Magnetic moments of MnAl2F9 (Cmcm)

The starting structure is that of AlF3 (Cmcm), with the Al on one of its sites replaced by Mn.

VASP relaxed the atoms and the lattice in PBE+U, with PBE PAW potentials (F, Al, Mn_pv), a 520 eV cutoff, Gaussian smearing of 0.05 eV, U = 3.9 eV on Mn d and 4×4×3 k-points along the computed cell's own vectors. r2SCAN was run once at that geometry, with no U, from the same starting spins. The spins are collinear and spin–orbit coupling is left out, so no moment has an orbital part. An atom's moment is the part within a sphere round it, so the atoms' moments needn't add up to the cell's. In a test, such moments on V to Ni lay typically 0.2 to 0.4 μB from measured ordered moments. In a test, a search of spin orders like the one below ended with antiparallel spins for three in four known antiferromagnets, and with parallel ones for seven in eight ferromagnets.

Computing times, on virtual CPUs of a shared server
Method | k-points | Work | Runs | Total CPU time
PBE+U (VASP) | 4×4×3 | 1 cell of 24 atoms, relaxed | 4 | 2.2 h
r2SCAN (VASP) | 4×4×3 | 1 cell of 24 atoms, fixed geometry | 1 | 2.7 h
A total includes any relaxation, mostly from another method's geometry, and further runs for band edges, spin states, other properties or references, whose cells and meshes can differ.

The PBE+U formation energy is against the pure elements, each relaxed by the same method but with no U on Mn. It includes the fitted corrections of Wang et al. (2021) that the Materials Project uses: −0.462 eV for each F and −1.668 eV for each Mn. In a test on known compounds, such values lay typically 0.05 eV per atom from measured enthalpies, and over 0.18 in one case of ten. It doesn't show whether the crystal is stable against other compounds.

Property | Method and value
Net spin moment of the 24-atom cell | PBE+U gives 8.00 μB, r2SCAN gives 8.00 μB
Formation energy | PBE+U gives −3.479 eV/atom
Volume | PBE+U gives 13.63 Å³ per atom

In PBE+U the state given has parallel spins, and a gap at the computed k-points. Its spins started with sizes of 5 μB on Mn. The crystal was first relaxed from a start with parallel spins, and one other pattern of signs was then tried at that geometry. The first state is the one given. The other had antiparallel spins that cancel, and lay within 1 meV per atom of Mn of it, above or below. So small a difference leaves the true order open. The relaxation kept the symmetry of the atoms and their starting spins. Any distortions of under 0.02 Å were then averaged out.

The crystal is orthorhombic (Cmcm). Its 24-atom cell in JSON:
{"lattice_angstrom": [[3.5589, -6.3205, 0.0], [3.5589, 6.3205, 0.0], [0.0, 0.0, 7.2716]], "species": ["F", "F", "F", "F", "F", "F", "F", "F", "F", "F", "F", "F", "F", "F", "F", "F", "F", "F", "Al", "Al", "Al", "Al", "Mn", "Mn"], "fractional": [[0.4795, 0.023, 0.25], [0.4632, 0.5368, 0.75], [0.1935, 0.4148, 0.4621], [0.5852, 0.8065, 0.4621], [0.023, 0.4795, 0.75], [0.977, 0.5205, 0.25], [0.4148, 0.1935, 0.5379], [0.5852, 0.8065, 0.0379], [0.8065, 0.5852, 0.9621], [0.7815, 0.2185, 0.0071], [0.5205, 0.977, 0.75], [0.7815, 0.2185, 0.4929], [0.2185, 0.7815, 0.5071], [0.8065, 0.5852, 0.5379], [0.2185, 0.7815, 0.9929], [0.4148, 0.1935, 0.9621], [0.5368, 0.4632, 0.25], [0.1935, 0.4148, 0.0379], [0.0, 0.5, 0.5], [0.5, 0.0, 0.0], [0.5, 0.0, 0.5], [0.0, 0.5, 0.0], [0.5, 0.5, 0.5], [0.5, 0.5, 0.0]]}

Spin moments in μB, in the same order of atoms:
PBE+U: 0.00 −0.03 0.03 0.03 0.00 0.00 0.03 0.03 0.03 0.00 0.00 0.00 0.00 0.03 0.00 0.03 −0.03 0.03 0.00 0.00 0.00 0.00 3.80 3.80
r2SCAN: 0.00 0.00 0.03 0.03 0.00 0.00 0.03 0.03 0.03 0.00 0.00 0.00 0.00 0.03 0.00 0.03 0.00 0.03 0.00 0.00 0.00 0.00 3.77 3.77